Relaxed structures: CaCu6O8

In CaCu6O8, one O atom in 32 was replaced by N or Cl. All runs used one cell of 60 atoms, in which the atoms and the lattice relaxed.

CaCu6O8 (Fm-3m), relaxed in vdW-DF2 (VASP):
{"group": "Fm-3m", "cell": {"a": 9.454}, "sites": [["Ca", "4a", 0, 0, 0], ["Cu", "24d", 0, 0.25, 0.25], ["O", "32f", 0.1451, 0.1451, 0.1451]]}

N substituting for O in CaCu6O8 (Fm-3m), 1 in 32, relaxed in r2SCAN (our DFT code):
{"group": "R3m", "cell": {"a": 12.917, "c": 15.896}, "sites": [["Ca", "3a", 0, 0, 0.0041], ["Ca", "9b", 0.0001, 0.5001, 0.9999], ["Cu", "9b", 0.0836, 0.1673, 0.1674], ["Cu", "9b", 0.0839, 0.1679, 0.6665], ["Cu", "9b", 0.1632, 0.0816, 0.8316], ["Cu", "9b", 0.1669, 0.0834, 0.3338], ["Cu", "18c", 0.0002, 0.2494, 0.9996], ["Cu", "18c", 0.0006, 0.2505, 0.4999], ["N", "3a", 0, 0, 0.8551], ["O", "3a", 0, 0, 0.1482], ["O", "9b", 0.0694, 0.1387, 0.2852], ["O", "9b", 0.0974, 0.1949, 0.0498], ["O", "9b", 0.1381, 0.069, 0.7156], ["O", "9b", 0.1671, 0.3341, 0.4788], ["O", "9b", 0.1673, 0.3346, 0.1874], ["O", "9b", 0.1928, 0.0964, 0.9502], ["O", "18c", 0.0286, 0.2651, 0.6174], ["O", "18c", 0.097, 0.402, 0.0489]]}

N substituting for O in CaCu6O8 (Fm-3m), 1 in 32, relaxed in PBEsol (our DFT code):
{"group": "R3m", "cell": {"a": 12.889, "c": 15.871}, "sites": [["Ca", "3a", 0, 0, 0.0042], ["Ca", "9b", 0.0001, 0.5001, 0.9999], ["Cu", "9b", 0.0837, 0.1673, 0.1674], ["Cu", "9b", 0.0839, 0.1678, 0.6663], ["Cu", "9b", 0.163, 0.0815, 0.8316], ["Cu", "9b", 0.1669, 0.0834, 0.3337], ["Cu", "18c", 0.0002, 0.2494, 0.9997], ["Cu", "18c", 0.0007, 0.2506, 0.4999], ["N", "3a", 0, 0, 0.8548], ["O", "3a", 0, 0, 0.1478], ["O", "9b", 0.0696, 0.1392, 0.2852], ["O", "9b", 0.0972, 0.1945, 0.0498], ["O", "9b", 0.1383, 0.0692, 0.7153], ["O", "9b", 0.1672, 0.3345, 0.4785], ["O", "9b", 0.1673, 0.3346, 0.1878], ["O", "9b", 0.1922, 0.0961, 0.9504], ["O", "18c", 0.0281, 0.2649, 0.6175], ["O", "18c", 0.0968, 0.4023, 0.0488]]}

N substituting for O in CaCu6O8 (Fm-3m), 1 in 32, relaxed in vdW-DF2 (VASP):
{"group": "R3m", "cell": {"a": 13.351, "c": 16.439}, "sites": [["Ca", "3a", 0, 0, 0.0049], ["Ca", "9b", 0.0001, 0.5001, 0], ["Cu", "9b", 0.0837, 0.1673, 0.1675], ["Cu", "9b", 0.0839, 0.1679, 0.6662], ["Cu", "9b", 0.1636, 0.0818, 0.8315], ["Cu", "9b", 0.1669, 0.0834, 0.3338], ["Cu", "18c", 0.0003, 0.2493, 0.9996], ["Cu", "18c", 0.0005, 0.2504, 0.4999], ["N", "3a", 0, 0, 0.8548], ["O", "3a", 0, 0, 0.1474], ["O", "9b", 0.0701, 0.1402, 0.2856], ["O", "9b", 0.0967, 0.1934, 0.0496], ["O", "9b", 0.1394, 0.0697, 0.715], ["O", "9b", 0.1669, 0.3338, 0.4778], ["O", "9b", 0.1672, 0.3345, 0.1886], ["O", "9b", 0.1907, 0.0954, 0.9504], ["O", "18c", 0.0272, 0.2645, 0.6177], ["O", "18c", 0.0964, 0.4027, 0.0486]]}

N substituting for O in CaCu6O8 (Fm-3m), 1 in 32, relaxed in HSE06 (our DFT code):
{"group": "R3m", "cell": {"a": 12.937, "c": 15.935}, "sites": [["Ca", "3a", 0, 0, 0.0044], ["Ca", "9b", 0.0001, 0.5, 0.9998], ["Cu", "9b", 0.0838, 0.1675, 0.1674], ["Cu", "9b", 0.0844, 0.1688, 0.6676], ["Cu", "9b", 0.1635, 0.0817, 0.8315], ["Cu", "9b", 0.167, 0.0835, 0.3336], ["Cu", "18c", 0.0005, 0.2495, 0.9991], ["Cu", "18c", 0.0006, 0.2508, 0.4999], ["N", "3a", 0, 0, 0.8558], ["O", "3a", 0, 0, 0.1492], ["O", "9b", 0.0693, 0.1386, 0.285], ["O", "9b", 0.0974, 0.1948, 0.05], ["O", "9b", 0.1382, 0.0691, 0.7172], ["O", "9b", 0.1671, 0.3342, 0.4788], ["O", "9b", 0.1678, 0.3357, 0.1871], ["O", "9b", 0.1921, 0.096, 0.949], ["O", "18c", 0.0293, 0.2661, 0.617], ["O", "18c", 0.0969, 0.4011, 0.0489]]}

Cl substituting for O in CaCu6O8 (Fm-3m), 1 in 32, relaxed in r2SCAN (our DFT code):
{"group": "R3m", "cell": {"a": 13.068, "c": 15.884}, "sites": [["Ca", "3a", 0, 0, 0.0099], ["Ca", "9b", 0.0024, 0.5012, 0.9993], ["Cl", "3a", 0, 0, 0.8486], ["Cu", "9b", 0.083, 0.1661, 0.1679], ["Cu", "9b", 0.0833, 0.1666, 0.6648], ["Cu", "9b", 0.1671, 0.0835, 0.3333], ["Cu", "9b", 0.1911, 0.0956, 0.8319], ["Cu", "18c", 0.0832, 0.416, 0.6677], ["Cu", "18c", 0.0888, 0.4176, 0.1665], ["O", "3a", 0, 0, 0.1503], ["O", "9b", 0.0024, 0.5012, 0.8542], ["O", "9b", 0.0194, 0.5097, 0.1442], ["O", "9b", 0.0686, 0.1373, 0.286], ["O", "9b", 0.0974, 0.1949, 0.0491], ["O", "9b", 0.142, 0.071, 0.7123], ["O", "9b", 0.1986, 0.0993, 0.9543], ["O", "18c", 0.0271, 0.2641, 0.6179], ["O", "18c", 0.098, 0.4015, 0.0478]]}

Cl substituting for O in CaCu6O8 (Fm-3m), 1 in 32, relaxed in PBEsol (our DFT code):
{"group": "R3m", "cell": {"a": 13.04, "c": 15.844}, "sites": [["Ca", "3a", 0, 0, 0.0099], ["Ca", "9b", 0.0021, 0.5011, 0.9993], ["Cl", "3a", 0, 0, 0.8483], ["Cu", "9b", 0.083, 0.1661, 0.1677], ["Cu", "9b", 0.0833, 0.1667, 0.6653], ["Cu", "9b", 0.1671, 0.0835, 0.3332], ["Cu", "9b", 0.1908, 0.0954, 0.832], ["Cu", "18c", 0.0832, 0.4161, 0.6676], ["Cu", "18c", 0.0888, 0.4176, 0.1665], ["O", "3a", 0, 0, 0.1501], ["O", "9b", 0.0025, 0.5012, 0.8546], ["O", "9b", 0.019, 0.5095, 0.1438], ["O", "9b", 0.0689, 0.1379, 0.2861], ["O", "9b", 0.0972, 0.1944, 0.049], ["O", "9b", 0.1424, 0.0712, 0.7126], ["O", "9b", 0.1976, 0.0988, 0.9539], ["O", "18c", 0.0267, 0.2638, 0.6182], ["O", "18c", 0.0979, 0.4018, 0.0476]]}

Cl substituting for O in CaCu6O8 (Fm-3m), 1 in 32, relaxed in vdW-DF2 (VASP):
{"group": "R3m", "cell": {"a": 13.505, "c": 16.431}, "sites": [["Ca", "3a", 0, 0, 0.0099], ["Ca", "9b", 0.0022, 0.5011, 0.9991], ["Cl", "3a", 0, 0, 0.8495], ["Cu", "9b", 0.0831, 0.1662, 0.1677], ["Cu", "9b", 0.0833, 0.1667, 0.6656], ["Cu", "9b", 0.1671, 0.0835, 0.3328], ["Cu", "9b", 0.1916, 0.0958, 0.8322], ["Cu", "18c", 0.0831, 0.4159, 0.6677], ["Cu", "18c", 0.0888, 0.4178, 0.1664], ["O", "3a", 0, 0, 0.1491], ["O", "9b", 0.0021, 0.5011, 0.8552], ["O", "9b", 0.0186, 0.5093, 0.1431], ["O", "9b", 0.0695, 0.139, 0.286], ["O", "9b", 0.0967, 0.1933, 0.0488], ["O", "9b", 0.1439, 0.0719, 0.7127], ["O", "9b", 0.1973, 0.0987, 0.9543], ["O", "18c", 0.0257, 0.2631, 0.6184], ["O", "18c", 0.0975, 0.4024, 0.0472]]}

Cl substituting for O in CaCu6O8 (Fm-3m), 1 in 32, relaxed in HSE06 (our DFT code):
{"group": "R3m", "cell": {"a": 13.078, "c": 15.965}, "sites": [["Ca", "3a", 0, 0, 0.0096], ["Ca", "9b", 0.0026, 0.5013, 0.9995], ["Cl", "3a", 0, 0, 0.8471], ["Cu", "9b", 0.0829, 0.1657, 0.6611], ["Cu", "9b", 0.0832, 0.1664, 0.1682], ["Cu", "9b", 0.1675, 0.0837, 0.3343], ["Cu", "9b", 0.192, 0.096, 0.8318], ["Cu", "18c", 0.0838, 0.4161, 0.669], ["Cu", "18c", 0.0889, 0.418, 0.1665], ["O", "3a", 0, 0, 0.1509], ["O", "9b", 0.0004, 0.5002, 0.8545], ["O", "9b", 0.0224, 0.5112, 0.1438], ["O", "9b", 0.0679, 0.1358, 0.2862], ["O", "9b", 0.0981, 0.1961, 0.0488], ["O", "9b", 0.1383, 0.0692, 0.7078], ["O", "9b", 0.1987, 0.0994, 0.9583], ["O", "18c", 0.0272, 0.2655, 0.6169], ["O", "18c", 0.0965, 0.4001, 0.0491]]}
